Relaxed structures: WN

The crystal structure of WN was changed from wurtzite to rocksalt, WC type or zinc blende. The composition was held, and the atoms and the lattice relaxed within each structure's symmetry.

WN (P63mc), relaxed in PW91 (ABINIT):
{"group": "P6_3mc", "cell": {"a": 2.918, "c": 6.449}, "sites": [["N", "2b", "1/3", "2/3", 0.0323], ["W", "2b", "1/3", "2/3", 0.3427]]}

WN (Fm-3m), unstable to distortion according to a learned potential, relaxed in PW91 (ABINIT):
{"group": "Fm-3m", "cell": {"a": 4.358}, "sites": [["N", "4b", 0, 0, 0.5], ["W", "4a", 0, 0, 0]]}

WN (F-43m), unstable to distortion according to a learned potential, relaxed in PBE (VASP):
{"group": "F-43m", "cell": {"a": 4.668}, "sites": [["N", "4d", 0.25, 0.25, 0.75], ["W", "4a", 0, 0, 0]]}

WN (F-43m), unstable to distortion according to a learned potential, relaxed in PW91 (ABINIT):
{"group": "F-43m", "cell": {"a": 4.665}, "sites": [["N", "4d", 0.25, 0.25, 0.75], ["W", "4a", 0, 0, 0]]}
